Relaxed structures: LuTaO4

In LuTaO4, one Ta atom in 4 was replaced by V or Au. All runs used one cell of 24 atoms, in which the atoms and the lattice relaxed.

V substituting for Ta in LuTaO4 (P2/c), 1 in 4, relaxed in r2SCAN (VASP):
24
Lattice="4.4843 0 5.1665 -5.0281 5.386 0.0314 -5.0281 -5.386 0.0314" pbc="T T T"
O -6.32 -3.045 0.089
O -6.343 2.36 0.095
O -3.869 0.43 0.52
O -8.865 0.438 0.558
Ta -2.661 -3.748 1.347
Lu -5.164 -1.299 1.331
Lu -0.136 -1.254 1.299
Ta -2.639 1.638 1.283
O -6.459 0.43 2.142
O -1.463 0.438 2.104
O -4.008 -3.045 2.573
O -3.985 2.36 2.567
O -1.615 3.033 2.64
O -1.677 -2.314 2.692
O 0.92 -0.416 3.09
O -4.001 -0.519 3.157
V -2.922 -1.609 3.914
Lu -0.399 1.285 3.877
Ta -2.922 3.764 3.914
Lu -5.445 1.285 3.951
O -1.843 -0.519 4.672
O 3.293 -0.416 4.676
O 0.862 3.072 5.105
O 0.8 -2.353 5.157

V substituting for Ta in LuTaO4 (P2/c), 1 in 4, relaxed in PBEsol (VASP):
24
Lattice="4.4616 0 5.1294 -5.018 5.3581 0.0446 -5.018 -5.3581 0.0446" pbc="T T T"
O -6.306 -3.02 0.101
O -6.327 2.354 0.108
O -3.872 0.419 0.532
O -8.854 0.427 0.584
Ta -2.655 -3.722 1.349
Lu -5.157 -1.297 1.338
Lu -0.139 -1.247 1.293
Ta -2.641 1.636 1.282
O -6.442 0.419 2.144
O -1.46 0.427 2.092
O -4.009 -3.02 2.575
O -3.988 2.354 2.568
O -1.616 3.011 2.629
O -1.676 -2.308 2.681
O 0.904 -0.404 3.076
O -4.008 -0.509 3.159
V -2.926 -1.604 3.903
Lu -0.406 1.279 3.855
Ta -2.926 3.738 3.903
Lu -5.446 1.279 3.95
O -1.845 -0.509 4.646
O 3.279 -0.404 4.64
O 0.781 -2.347 5.132
O 0.842 3.05 5.08

Au substituting for Ta in LuTaO4 (P2/c), 1 in 4, relaxed in r2SCAN (VASP):
24
Lattice="4.5186 0 5.259 -5.0337 5.547 0.0026 -5.0337 -5.547 0.0026" pbc="T T T"
O -3.658 -2.363 0.075
O -3.599 3.321 0.238
O -3.899 0.547 0.496
O -8.905 0.574 0.604
Ta -2.581 -3.807 1.321
Lu -5.163 -1.256 1.318
Lu -0.129 -1.149 1.315
Ta -2.71 1.74 1.312
O -1.42 0.574 2.032
O -6.426 0.547 2.14
O -1.693 -2.226 2.396
O -1.633 3.184 2.559
O -3.961 2.348 2.71
O -3.917 -3.246 2.787
O -4.062 -0.523 3.086
O 0.917 -0.526 3.169
Au -2.903 -1.886 3.947
Lu -0.475 1.137 3.919
Ta -2.903 3.822 3.947
Lu -5.331 1.137 3.976
O 3.344 -0.526 4.72
O -1.744 -0.523 4.809
O -1.889 -3.246 5.108
O -1.846 2.348 5.185

Au substituting for Ta in LuTaO4 (P2/c), 1 in 4, relaxed in PBEsol (VASP):
24
Lattice="4.4921 0 5.2218 -5.0231 5.4974 0.0188 -5.0231 -5.4974 0.0188" pbc="T T T"
O -3.659 -2.366 0.066
O -3.589 3.292 0.24
O -3.902 0.521 0.498
O -8.894 0.551 0.636
Ta -2.574 -3.779 1.326
Lu -5.156 -1.259 1.329
Lu -0.133 -1.158 1.31
Ta -2.715 1.719 1.313
O -1.418 0.551 2.022
O -6.409 0.521 2.159
O -1.7 -2.205 2.399
O -1.629 3.131 2.573
O -3.98 2.35 2.686
O -3.919 -3.21 2.779
O -4.057 -0.5 3.074
O 0.9 -0.502 3.155
Au -2.91 -1.862 3.94
Lu -0.498 1.139 3.899
Ta -2.91 3.791 3.94
Lu -5.322 1.139 3.981
O 3.327 -0.502 4.688
O -1.763 -0.5 4.806
O -1.901 -3.21 5.101
O -1.84 2.35 5.193
